Relaxed structures: LaMoO4

In LaMoO4, one O atom in 16 (4-fold site) was replaced by S or Cl. All runs used one cell of 24 atoms, in which the atoms and the lattice relaxed.

LaMoO4 (C2/c), spin-polarized, relaxed in HSE06:
{"group": "C2/c", "cell": {"a": 7.201, "b": 11.556, "c": 5.136, "beta": 129.87}, "sites": [["La", "4e", 0, 0.133, 0.25], ["Mo", "4e", 0, 0.4029, 0.75], ["O", "8f", 0.1374, 0.2998, 0.6443], ["O", "8f", 0.2318, 0.465, 0.1832]]}

S substituting for O (4-fold site) in LaMoO4 (C2/c), 1 in 16, spin-polarized, relaxed in r2SCAN:
24
Lattice="-0.6051 -5.9513 -3.9756 -0.0886 5.9786 -4.0588 7.2902 0.3173 0.0318" pbc="T T T"
S 4.526 -0.416 -7.328
Mo 2.259 1.274 -6.94
O 0.365 -0.249 -6.678
O 1.618 -2.328 -5.415
O 2.626 0.694 -5.252
La 0.423 4.459 -5.062
Mo 0.209 -1.119 -5.037
La 3.788 -1.543 -4.823
O 6.21 -2.001 -4.556
O 5.943 0.777 -4.647
O 2.774 3.612 -4.605
O 0.242 2.535 -3.528
O 0.793 -0.361 -3.399
O 3.652 -3.437 -3.321
La 6.083 -3.969 -2.957
Mo 6.275 1.581 -3.007
La 2.457 1.664 -2.903
O 4.005 -0.303 -2.757
O 0.991 -3.461 -2.543
O 4.744 2.48 -2.514
O 5.645 -2.095 -1.607
O 6.889 1.078 -1.334
Mo 4.048 -1.173 -1.119
O 2.68 0.457 -0.641

S substituting for O (4-fold site) in LaMoO4 (C2/c), 1 in 16, spin-polarized, relaxed in PBEsol:
24
Lattice="-0.4751 -5.8838 -4.0064 -0.2324 5.8744 -4.0112 7.1091 0.1536 0.0607" pbc="T T T"
S 4.358 -0.578 -7.272
Mo 2.077 1.118 -6.926
O 0.379 -0.299 -6.701
O 1.592 -2.346 -5.43
O 2.439 0.537 -5.21
Mo 0.27 -1.075 -4.974
La 0.33 4.344 -4.948
La 3.713 -1.561 -4.728
O 6.077 -2.15 -4.579
O 5.885 0.562 -4.639
O 2.572 3.458 -4.574
O 0.042 2.415 -3.483
O 3.634 -3.488 -3.333
O 0.977 -0.603 -3.323
La 6.005 -4.056 -3
Mo 5.832 1.334 -2.923
La 2.221 1.593 -2.859
O 4.172 -0.173 -2.743
O 1.052 -3.451 -2.565
O 4.504 2.454 -2.467
O 5.557 -2.207 -1.614
O 6.721 0.872 -1.357
Mo 4.014 -1.214 -1.145
O 2.626 0.371 -0.679

S substituting for O (4-fold site) in LaMoO4 (C2/c), 1 in 16, spin-polarized, relaxed in HSE06:
24
Lattice="-0.7096 -5.9769 -3.9536 -0.0102 6.0064 -4.0538 7.3155 0.4295 0.0534" pbc="T T T"
S 4.526 -0.32 -7.277
Mo 2.341 1.359 -6.901
O 0.297 -0.266 -6.646
O 1.56 -2.308 -5.385
O 2.645 0.765 -5.227
La 0.423 4.46 -5.064
Mo 0.128 -1.119 -5.021
La 3.71 -1.512 -4.81
O 5.966 0.912 -4.601
O 2.841 3.71 -4.591
O 6.171 -1.883 -4.522
O 0.301 2.538 -3.528
O 0.764 -0.348 -3.414
O 3.627 -3.388 -3.28
Mo 6.36 1.7 -2.985
La 6.056 -3.886 -2.922
La 2.51 1.715 -2.883
O 3.89 -0.319 -2.743
O 0.938 -3.478 -2.525
O 4.798 2.54 -2.491
O 5.617 -1.988 -1.588
O 6.929 1.177 -1.309
Mo 4.009 -1.099 -1.07
O 2.751 0.54 -0.609

Cl substituting for O (4-fold site) in LaMoO4 (C2/c), 1 in 16, spin-polarized, relaxed in r2SCAN:
24
Lattice="-0.4767 -5.8651 -4.0793 -0.2832 5.8813 -4.1196 7.2225 0.1184 0.0967" pbc="T T T"
Cl 4.731 -0.824 -7.246
Mo 1.975 1.169 -7.084
O 0.314 -0.234 -6.79
O 1.631 -2.331 -5.522
O 2.526 0.493 -5.454
Mo 0.258 -1.092 -5.102
La 3.795 -1.692 -4.784
O 5.811 0.513 -4.684
O 2.733 3.64 -4.672
O 6.229 -2.24 -4.603
O 0.145 2.491 -3.57
O 3.748 -3.635 -3.403
O 0.68 -0.304 -3.406
La 2.444 1.697 -3.133
Mo 6.13 1.327 -3.014
La 6.036 -4.051 -2.836
O 3.777 -0.399 -2.848
O 4.653 2.338 -2.556
O 1.07 -3.354 -2.548
O 5.73 -2.191 -1.597
O 6.165 0.505 -1.337
Mo 4.24 -0.981 -1.13
La 0.669 -1.459 -1.038
O 2.625 0.465 -0.63

Cl substituting for O (4-fold site) in LaMoO4 (C2/c), 1 in 16, spin-polarized, relaxed in PBEsol:
24
Lattice="-0.4229 -5.8087 -4.079 -0.349 5.8046 -4.0791 7.08 0.0463 0.12" pbc="T T T"
Cl 4.57 -0.904 -7.168
Mo 1.843 1.082 -7.058
O 0.297 -0.316 -6.839
O 1.587 -2.39 -5.487
O 2.309 0.335 -5.393
Mo 0.308 -1.046 -5.055
La 0.32 4.345 -5.055
La 3.711 -1.726 -4.713
O 5.762 0.465 -4.714
O 2.647 3.559 -4.623
O 6.101 -2.256 -4.547
O 0.043 2.406 -3.507
O 3.714 -3.661 -3.366
O 0.671 -0.333 -3.311
La 2.31 1.64 -3.074
Mo 5.86 1.174 -2.973
La 5.958 -4.076 -2.884
O 3.939 -0.273 -2.893
O 1.097 -3.321 -2.54
O 4.521 2.3 -2.498
O 5.625 -2.198 -1.598
O 6.032 0.451 -1.242
Mo 4.199 -0.975 -1.138
O 2.624 0.418 -0.7

Cl substituting for O (4-fold site) in LaMoO4 (C2/c), 1 in 16, spin-polarized, relaxed in HSE06:
24
Lattice="-0.5105 -5.8689 -4.0784 -0.2591 5.8787 -4.1148 7.2269 0.1539 0.1048" pbc="T T T"
Cl 4.712 -0.788 -7.244
Mo 2.003 1.179 -7.074
La 5.75 1.852 -6.901
O 0.286 -0.203 -6.74
O 1.611 -2.282 -5.521
O 2.576 0.55 -5.466
Mo 0.211 -1.102 -5.099
La 3.771 -1.675 -4.777
O 5.8 0.542 -4.656
O 2.734 3.647 -4.673
O 6.209 -2.197 -4.582
O 0.173 2.477 -3.556
O 3.723 -3.608 -3.413
O 0.678 -0.294 -3.438
La 2.481 1.727 -3.151
Mo 6.168 1.358 -3.004
O 3.722 -0.406 -2.825
O 1.039 -3.367 -2.566
O 4.68 2.349 -2.554
O 5.731 -2.196 -1.554
O 6.187 0.507 -1.366
La 0.666 -1.479 -1.065
Mo 4.232 -0.977 -1.127
O 2.604 0.472 -0.591
